Monoclinic Cs2RbVO3 from first principles

The starting structure is that of Cs3GaO3 (P21/c), with Ga replaced by V, and the Cs on one of its sites replaced by Rb.

Method
VASP relaxed the atoms and the lattice in PBE+U, with PBE PAW potentials (O, V_pv, Rb_sv, Cs_sv), a 520 eV cutoff, Gaussian smearing of 0.05 eV, U = 3.25 eV on V d and 3×3×2 k-points along the computed cell's own vectors. r2SCAN was run once at that geometry, with no U, from the same starting spins. The spins are collinear and spin–orbit coupling is left out, so no moment has an orbital part. An atom's moment is the part within a sphere round it, so the atoms' moments needn't add up to the cell's. In a test, such moments on V to Ni lay typically 0.2 to 0.4 μB from measured ordered moments. In a test, a search of spin orders like the one below ended with antiparallel spins for three in four known antiferromagnets, and with parallel ones for seven in eight ferromagnets.

Computing times, on virtual CPUs of a shared Intel Xeon server
Method | k-points | Work | Runs | Total CPU time
PBE+U (VASP) | 3×3×2 | 1 cell of 28 atoms, relaxed | 7 | 6.7 h
r2SCAN (VASP) | 3×3×2 | 1 cell of 28 atoms, fixed geometry | 1 | 1.8 h
A total includes any relaxation, mostly from another method's geometry, and further runs for band edges, spin states, other properties or references, whose cells and meshes can differ.

The PBE+U formation energy is against the pure elements, each relaxed by the same method but with no U on V. It includes the fitted corrections of Wang et al. (2021) that the Materials Project uses: −0.687 eV for each O and −1.700 eV for each V. In a test on known compounds, such values lay typically 0.05 eV per atom from measured enthalpies, and over 0.18 in one case of ten. It doesn't show whether the crystal is stable against other compounds.

Structure
The crystal is monoclinic (P21/c). Its 28-atom cell in JSON:
{"lattice_angstrom": [[8.334, 0.0, 0.1385], [0.0, 7.1784, 0.0], [-1.1369, 0.0, 11.261]], "species": ["O", "O", "O", "O", "O", "O", "O", "O", "O", "O", "O", "O", "V", "V", "V", "V", "Rb", "Rb", "Rb", "Rb", "Cs", "Cs", "Cs", "Cs", "Cs", "Cs", "Cs", "Cs"], "fractional": [[0.2183, 0.8312, 0.5517], [0.908, 0.5405, 0.5897], [0.2712, 0.4574, 0.6875], [0.7288, 0.9574, 0.8125], [0.092, 0.0405, 0.9103], [0.7817, 0.3312, 0.9483], [0.2183, 0.6688, 0.0517], [0.908, 0.9595, 0.0897], [0.2712, 0.0426, 0.1875], [0.7288, 0.5426, 0.3125], [0.092, 0.4595, 0.4103], [0.7817, 0.1688, 0.4483], [0.1433, 0.5846, 0.5677], [0.8567, 0.0846, 0.9323], [0.1433, 0.9154, 0.0677], [0.8567, 0.4154, 0.4323], [0.0358, 0.1294, 0.664], [0.9642, 0.6294, 0.836], [0.0358, 0.3706, 0.164], [0.9642, 0.8706, 0.336], [0.6733, 0.832, 0.5639], [0.627, 0.3326, 0.6949], [0.373, 0.8326, 0.8051], [0.3267, 0.332, 0.9361], [0.6733, 0.668, 0.0639], [0.627, 0.1674, 0.1949], [0.373, 0.6674, 0.3051], [0.3267, 0.168, 0.4361]]}

Spin moments in μB, in the same order of atoms:
PBE+U: −0.02 0.00 −0.02 −0.02 0.00 −0.02 0.02 0.00 0.02 0.02 0.00 0.02 1.79 1.79 −1.79 −1.79 0.00 0.00 0.00 0.00 0.00 0.00 0.00 0.00 0.00 0.00 0.00 0.00
r2SCAN: −0.02 0.00 −0.02 −0.02 0.00 −0.02 0.02 0.00 0.02 0.02 0.00 0.02 1.66 1.66 −1.66 −1.66 0.00 0.00 0.00 0.00 0.00 0.00 0.00 0.00 0.00 0.00 0.00 0.00

Results
Net spin moment of the 28-atom cell: PBE+U gives 0.00 μB, r2SCAN gives 0.00 μB
Formation energy: PBE+U gives −1.835 eV/atom
Volume: PBE+U gives 24.10 Å³ per atom

In PBE+U the state given has antiparallel spins that cancel, and a gap at the computed k-points. Its spins started with sizes of 3 μB on V. The crystal was first relaxed from a start with parallel spins, and two other patterns of signs were then tried at that geometry. The lower lay 14 meV per atom of V below the first state, so it was relaxed in its turn and is the one given. The first had parallel spins, with a net moment of 8.00 μB for this cell. An order that wasn't tried may lie lower. The relaxation kept the symmetry of the atoms and their starting spins. Any distortions of under 0.02 Å were then averaged out.